Monoclinic In9Al2GaAs12 from first principles

In9Al2GaAs12 was derived from In3AlN4 (R3m; itself made from InN by substitution) by replacing N by As, then replacing 33.3% of the Al by Ga in an ordered pattern.

Method
PBE: plane-wave DFT (VASP), gave the structure
HSE06+D3(BJ): hybrid DFT (VASP), at the PBE geometry
MACE-MPA-0: machine-learned potential, relaxed for itself

Computing times, on virtual CPUs of a shared server
Method | k-points | One run
PBE (VASP) | 3×3×2 | 9.5 min on 2 CPUs
r2SCAN (VASP) | 3×3×2 | 3.5 min on 12 CPUs
HSE06+D3(BJ) (VASP) | 2×2×1 | 8.8 min on 8 CPUs
MACE-MPA-0 | n/a | under 1 s on 1 CPU
One run is the wall time to compute the 24-atom cell from scratch, at fixed geometry with those k-points, plus any analysis of its bands, orbitals and charges, which differs between methods.

Structure
The crystal is monoclinic, Cm (No. 8), with a = 7.442 Å, b = 12.891 Å, c = 14.279 Å, β = 100.0°. Its sites are As 2a (0.063, 0, 0.1901), 4b (0.063, 0.3334, 0.1901), 4b (0.315, 0.1674, 0.4484), 2a (0.818, 0, 0.4484), 2a (0.559, 0, 0.6777), 4b (0.059, 0.1667, 0.6762), 2a (0.311, 0, 0.9333), 4b (0.311, 1/3, 0.9333); Ga 2a (0.500, 0, 0.5006); Al 4b (0, 0.1667, 0.5000); In 2a (0.000, 0, 0.0003), 4b (0.000, 0.3334, 0.0003), 4b (0.252, 0.1667, 0.2575), 2a (0.753, 0, 0.2575), 2a (0.247, 0, 0.7435), 4b (0.248, 0.3330, 0.7435).

Stability
At 0 K, MACE-MPA-0 finds no imaginary vibration at the zone centre.

Properties
Property | Method and value
Band gap (eV) | PBE gives 0.00, HSE06+D3(BJ) gives 0.47
Formation energy (eV/atom) | PBE gives −0.268, MACE-MPA-0 gives −0.271
Volume per atom (Å³) | PBE gives 28.10, MACE-MPA-0 gives 28.11
Bulk modulus (GPa) | MACE-MPA-0 gives 54

It has no band gap in PBE. The tight-binding model GFN1-xTB has no result, as it failed a test of convergence.